Relaxed structures: PdAl6Ge2

One point defect at a time was put into PdAl6Ge2: Al vacancy (12-fold site); Ge vacancy; H interstitial. The perfect cell has 27 atoms. Its lattice was held, and the atoms relaxed.

PdAl6Ge2 (P31m), relaxed in r2SCAN:
{"group": "P31m", "cell": {"a": 6.657, "c": 3.923}, "sites": [["Al", "3c", 0, 0.2507, 0.506], ["Al", "3c", 0, 0.613, 0.9985], ["Ge", "2b", "1/3", "2/3", 0.4897], ["Pd", "1a", 0, 0, 0.0069]]}

A neutral Al vacancy (12-fold site) in PdAl6Ge2 (P31m), 27-atom cell, relaxed in PBEsol:
26
Lattice="6.6624 0 -3.9072 3.3312 -5.7698 3.9072 -3.3312 -5.7698 -3.9072" pbc="T T T"
Al 2.481 -7.049 -5.85
Al 4.865 -5.673 -5.85
Al 4.663 -8.077 -3.885
Al 0.848 -5.614 -3.919
Al 4.438 -3.541 -3.919
Pd 3.382 -5.858 -3.787
Ge 3.52 -9.673 -1.96
Ge 6.617 -7.885 -1.96
Ge -0.058 -7.606 -2.022
Ge 6.616 -3.752 -2.022
Al 2.478 -7.328 -1.904
Al 5.107 -5.81 -1.904
Al 2.513 -4.353 -1.917
Ge -0.002 -3.869 -1.931
Ge 3.352 -1.933 -1.931
Al 1.174 -9.289 -0.026
Al 4.658 -8.067 -0.01
Al 0.727 -5.807 0.032
Pd 3.347 -5.797 0.001
Al 7.458 -5.661 -0.026
Al 4.666 -3.533 0.032
Al 1.278 -2.214 -0.028
Al 2.455 -7.242 1.931
Al 5.044 -5.747 1.931
Al 2.477 -4.29 1.923
Pd 3.343 -5.79 3.824

A neutral Al vacancy (12-fold site) in PdAl6Ge2 (P31m), 27-atom cell, relaxed in r2SCAN:
26
Lattice="6.6574 0 -3.9233 3.3287 -5.7655 3.9233 -3.3287 -5.7655 -3.9233" pbc="T T T"
Al 2.506 -7.124 -5.847
Al 4.916 -5.732 -5.847
Al 1.11 -5.09 -4.058
Al 3.853 -3.506 -4.058
Al 4.685 -8.115 -3.897
Pd 3.416 -5.916 -3.807
Ge 3.391 -9.637 -2.071
Ge 6.651 -7.755 -2.071
Ge -0.048 -7.697 -1.973
Ge 0.028 -3.939 -1.96
Ge 6.69 -3.807 -1.973
Ge 3.397 -1.993 -1.96
Al 2.438 -7.303 -1.923
Al 5.106 -5.763 -1.923
Al 2.542 -4.402 -1.833
Al 4.644 -8.044 -0.051
Pd 0.07 -0.121 -0.055
Al 0.96 -9.303 0.011
Pd 3.382 -5.857 0.029
Al 7.576 -5.483 0.011
Al 1.322 -2.289 0.007
Al 0.774 -5.671 0.056
Al 4.525 -3.506 0.056
Al 2.502 -7.316 1.966
Al 5.085 -5.825 1.966
Al 2.532 -4.386 1.959

A neutral Ge vacancy in PdAl6Ge2 (P31m), 27-atom cell, relaxed in r2SCAN:
{"group": "R3", "cell": {"a": 11.531, "c": 11.77}, "sites": [["Al", "9b", 0.0704, 0.8256, 0.174], ["Al", "9b", 0.0744, 0.578, 0.1628], ["Al", "9b", 0.092, 0.5664, 0.4884], ["Al", "9b", 0.1634, 0.0766, 0.9787], ["Al", "9b", 0.1718, 0.0761, 0.6666], ["Al", "9b", 0.1872, 0.4377, 0.0105], ["Ge", "3a", 0, 0, 0.169], ["Ge", "3a", 0, 0, 0.4743], ["Ge", "9b", 0.0168, 0.3398, 0.1936], ["Pd", "9b", 0.0066, 0.6697, 0.667]]}

A neutral H interstitial in PdAl6Ge2 (P31m), 27-atom cell, relaxed in PBEsol:
28
Lattice="6.6624 0 -3.9072 3.3312 -5.7698 3.9072 -3.3312 -5.7698 -3.9072" pbc="T T T"
Al 2.606 -7.295 -5.82
Al 2.586 -4.44 -5.792
Pd -3.226 -5.858 -3.858
Al 0.839 -5.853 -3.863
Pd 3.431 -5.875 -3.86
Al 4.749 -3.601 -3.855
Al 4.779 -8.084 -3.801
H 6.375 -6.177 -3.69
Ge 0.07 -3.873 -2.055
Al 2.637 -4.379 -1.997
Ge 3.43 -9.668 -1.852
Ge 0.082 -7.782 -1.913
Al 2.56 -7.264 -1.861
Al 5.148 -5.854 -1.946
Al -1.554 -5.841 -1.9
Ge 3.433 -1.985 -1.874
Ge 6.766 -7.832 -1.738
Ge 6.756 -3.891 -1.68
Pd 3.443 -5.815 0.031
Al 1.004 -5.155 0.047
Al 1.429 -2.286 0.048
Al 1.259 -9.286 0.08
Al 4.732 -8.046 0.056
Al 7.507 -5.849 0.086
Al 4.657 -3.558 0.105
Al 2.556 -7.241 1.954
Al 5.105 -5.816 2.004
Al 2.62 -4.396 2.072

A neutral H interstitial in PdAl6Ge2 (P31m), 27-atom cell, relaxed in r2SCAN:
28
Lattice="6.6574 0 -3.9233 3.3287 -5.7655 3.9233 -3.3287 -5.7655 -3.9233" pbc="T T T"
Al 2.579 -4.459 -5.828
Pd 3.436 -5.884 -3.888
Al 0.855 -5.845 -3.889
Al 4.713 -3.619 -3.877
Al 4.77 -8.084 -3.819
H 6.454 -6.087 -3.638
Ge 0.058 -3.878 -2.065
Al 5.16 -5.859 -1.977
Al 2.632 -4.396 -2.014
Ge 0.089 -7.787 -1.91
Al 2.561 -7.273 -1.876
Al -1.556 -5.848 -1.93
Ge 3.428 -1.995 -1.902
Al 5.933 -1.536 -1.93
Ge 3.431 -9.675 -1.848
Ge 6.753 -7.848 -1.712
Ge 6.743 -3.888 -1.63
Pd 3.431 -5.819 0.017
Al 1.497 -2.237 0.041
Pd 0.107 -0.106 0.036
Al 1.195 -9.27 0.099
Al 4.69 -8.043 0.056
Al 7.523 -5.853 0.082
Al 1.015 -5.033 0.061
Al 4.607 -3.562 0.102
Al 2.547 -7.246 1.946
Al 5.101 -5.813 1.991
Al 2.619 -4.403 2.08
